Trigonal Zr2Si4CGe5 from first principles

This crystal was built from Sn2Si4CGe5 (P3m1; itself made from SiGe by substitution) by replacing Sn by Zr.

PBE: plane-wave DFT, gave the structure
PET-OMat-S: machine-learned potential, relaxed for itself
r2SCAN: meta-GGA DFT, relaxed for itself

Computing times, on virtual CPUs of a shared Intel Xeon (Granite Rapids) server
Method | k-points | One run
PBE | 9×9×2 | 2.3 min on 1 CPU
r2SCAN | 9×9×2 | 98 s on 1 CPU
PET-OMat-S | n/a | under 1 s on 1 CPU
One run is the wall time to compute the 12-atom cell from scratch, at fixed geometry with those k-points, plus any analysis of its bands, orbitals and charges, which differs between methods.

The cell's proportions changed by 47% as it relaxed. A machine-learned potential finds that this structure, once disturbed, distorts and gains at least 130 meV per atom. The density of states is a broadened average over interpolated bands, and can be 20% or more from the value at the Fermi level itself. The formation energy's elemental references include diamond-cubic C.

The crystal is trigonal, P3m1 (No. 156), with a = 3.296 Å, c = 23.986 Å. Its sites are C 1c (2/3, 1/3, 0.7033); Si 1b (1/3, 2/3, 0.1513), 1a (0, 0, 0.5212), 1b (1/3, 2/3, 0.6810), 1c (2/3, 1/3, 0.7836); Ge 1b (1/3, 2/3, 0.0507), 1c (2/3, 1/3, 0.2178), 1a (0, 0, 0.4210), 1b (1/3, 2/3, 0.5791), 1a (0, 0, 0.8477); Zr 1a (0, 0, 0.9613), 1c (2/3, 1/3, 0.3319).

Formation energy (eV/atom): PBE gives 0.281, PET-OMat-S gives 0.267, r2SCAN gives 0.313
Volume per atom (Å³): PBE gives 18.80, PET-OMat-S gives 19.23, r2SCAN gives 19.24
Density of states within 0.4 eV of E_F (states/eV per atom): PBE gives 0.61, r2SCAN gives 0.57

It has no band gap in PBE, and the states at the Fermi level are mainly Zr d and Ge p.

At 0 K, PET-OMat-S finds it unstable, with imaginary vibration at the zone centre (down to 32i cm⁻¹). In PBE it is unstable against its elements.